Relaxed structures: Ga7AlP3As5

Biaxial strain was applied to Ga7AlP3As5 in the (001) plane. Positive strain is tensile. Indices refer to the conventional cell of the ordered crystal (Cm). The atoms and the rest of the lattice relaxed, so that the only stress is the imposed one.

Ga7AlP3As5 (Cm), -1.6% biaxial strain in the (001) plane, relaxed in PBEsol (Quantum ESPRESSO):
{"group": "Cm", "cell": {"a": 12.877, "b": 3.883, "c": 13.794, "beta": 99.31}, "sites": [["Al", "2a", 0.0033, 0, 0.9994], ["As", "2a", 0.1878, 0.5, 0.2809], ["As", "2a", 0.4366, 0.5, 0.1542], ["As", "2a", 0.4369, 0, 0.9049], ["As", "2a", 0.4381, 0.5, 0.6562], ["As", "2a", 0.4389, 0, 0.4083], ["Ga", "2a", 0.0038, 0.5, 0.7506], ["Ga", "2a", 0.0054, 0, 0.5021], ["Ga", "2a", 0.2455, 0, 0.8729], ["Ga", "2a", 0.2463, 0.5, 0.1195], ["Ga", "2a", 0.2466, 0.5, 0.6264], ["Ga", "2a", 0.2483, 0, 0.3806], ["Ga", "2a", 0.4977, 0, 0.2506], ["P", "2a", 0.1877, 0, 0.028], ["P", "2a", 0.1879, 0.5, 0.781], ["P", "2a", 0.1891, 0, 0.5346]]}

Ga7AlP3As5 (Cm), -0.8% biaxial strain in the (001) plane, relaxed in PBEsol (Quantum ESPRESSO):
{"group": "Cm", "cell": {"a": 12.982, "b": 3.915, "c": 13.726, "beta": 99.68}, "sites": [["Al", "2a", 0.0035, 0, 0.9993], ["As", "2a", 0.1874, 0.5, 0.2809], ["As", "2a", 0.4363, 0.5, 0.1543], ["As", "2a", 0.4368, 0, 0.9053], ["As", "2a", 0.438, 0.5, 0.6564], ["As", "2a", 0.4386, 0, 0.4085], ["Ga", "2a", 0.004, 0.5, 0.7506], ["Ga", "2a", 0.0057, 0, 0.502], ["Ga", "2a", 0.2458, 0, 0.8727], ["Ga", "2a", 0.2465, 0.5, 0.1193], ["Ga", "2a", 0.2469, 0.5, 0.6263], ["Ga", "2a", 0.2485, 0, 0.3803], ["Ga", "2a", 0.4977, 0, 0.2506], ["P", "2a", 0.1875, 0, 0.028], ["P", "2a", 0.1877, 0.5, 0.7811], ["P", "2a", 0.189, 0, 0.5346]]}

Ga7AlP3As5 (Cm), +0.8% biaxial strain in the (001) plane, relaxed in PBEsol (Quantum ESPRESSO):
{"group": "Cm", "cell": {"a": 13.191, "b": 3.978, "c": 13.597, "beta": 100.44}, "sites": [["Al", "2a", 0.0039, 0, 0.999], ["As", "2a", 0.1868, 0.5, 0.2813], ["As", "2a", 0.4357, 0.5, 0.1542], ["As", "2a", 0.4365, 0, 0.9057], ["As", "2a", 0.4379, 0.5, 0.6566], ["As", "2a", 0.4384, 0, 0.4087], ["Ga", "2a", 0.0044, 0.5, 0.7504], ["Ga", "2a", 0.0061, 0, 0.5018], ["Ga", "2a", 0.2462, 0, 0.8726], ["Ga", "2a", 0.2466, 0.5, 0.1192], ["Ga", "2a", 0.2474, 0.5, 0.6262], ["Ga", "2a", 0.249, 0, 0.38], ["Ga", "2a", 0.4979, 0, 0.2499], ["P", "2a", 0.1869, 0, 0.0283], ["P", "2a", 0.1874, 0.5, 0.7814], ["P", "2a", 0.1888, 0, 0.5348]]}

Ga7AlP3As5 (Cm), +1.6% biaxial strain in the (001) plane, relaxed in PBEsol (Quantum ESPRESSO):
{"group": "Cm", "cell": {"a": 13.296, "b": 4.009, "c": 13.531, "beta": 100.86}, "sites": [["Al", "2a", 0.0041, 0, 0.9988], ["As", "2a", 0.1865, 0.5, 0.2814], ["As", "2a", 0.4354, 0.5, 0.1541], ["As", "2a", 0.4365, 0, 0.9059], ["As", "2a", 0.4379, 0.5, 0.6568], ["As", "2a", 0.4383, 0, 0.4089], ["Ga", "2a", 0.0046, 0.5, 0.7504], ["Ga", "2a", 0.0063, 0, 0.5016], ["Ga", "2a", 0.2464, 0, 0.8725], ["Ga", "2a", 0.2467, 0.5, 0.1191], ["Ga", "2a", 0.2477, 0.5, 0.626], ["Ga", "2a", 0.2493, 0, 0.38], ["Ga", "2a", 0.498, 0, 0.2497], ["P", "2a", 0.1867, 0, 0.0283], ["P", "2a", 0.1872, 0.5, 0.7814], ["P", "2a", 0.1886, 0, 0.5349]]}

Ga7AlP3As5 (Cm), +1.6% biaxial strain in the (001) plane, other dimensions held, relaxed in PBEsol (Quantum ESPRESSO):
{"group": "Cm", "cell": {"a": 13.296, "b": 4.009, "c": 13.669, "beta": 100.21}, "sites": [["Al", "2a", 0.0039, 0, 0.9988], ["As", "2a", 0.1867, 0.5, 0.2814], ["As", "2a", 0.4357, 0.5, 0.1543], ["As", "2a", 0.4366, 0, 0.9058], ["As", "2a", 0.4379, 0.5, 0.6568], ["As", "2a", 0.4385, 0, 0.4088], ["Ga", "2a", 0.0045, 0.5, 0.7504], ["Ga", "2a", 0.0061, 0, 0.5017], ["Ga", "2a", 0.2462, 0, 0.8726], ["Ga", "2a", 0.2468, 0.5, 0.1191], ["Ga", "2a", 0.2475, 0.5, 0.6261], ["Ga", "2a", 0.2491, 0, 0.3798], ["Ga", "2a", 0.498, 0, 0.2498], ["P", "2a", 0.1868, 0, 0.0284], ["P", "2a", 0.1873, 0.5, 0.7814], ["P", "2a", 0.1886, 0, 0.5348]]}
